Relaxed structures: NiS2

In NiS2, every Ni atom was replaced by Mn, Fe or Co. Each began in the structure of NiS2, and the atoms and the lattice relaxed within its symmetry.

MnS2 (Pa-3), spin-polarized, relaxed in r2SCAN (VASP):
{"group": "Pa-3", "cell": {"a": 5.524}, "sites": [["Mn", "4a", 0, 0, 0], ["S", "8c", 0.1156, 0.6156, 0.8844]]}

CoS2 (Pa-3), spin-polarized, relaxed in r2SCAN (VASP):
{"group": "Pa-3", "cell": {"a": 5.524}, "sites": [["Co", "4a", 0, 0, 0], ["S", "8c", 0.1091, 0.6091, 0.8909]]}
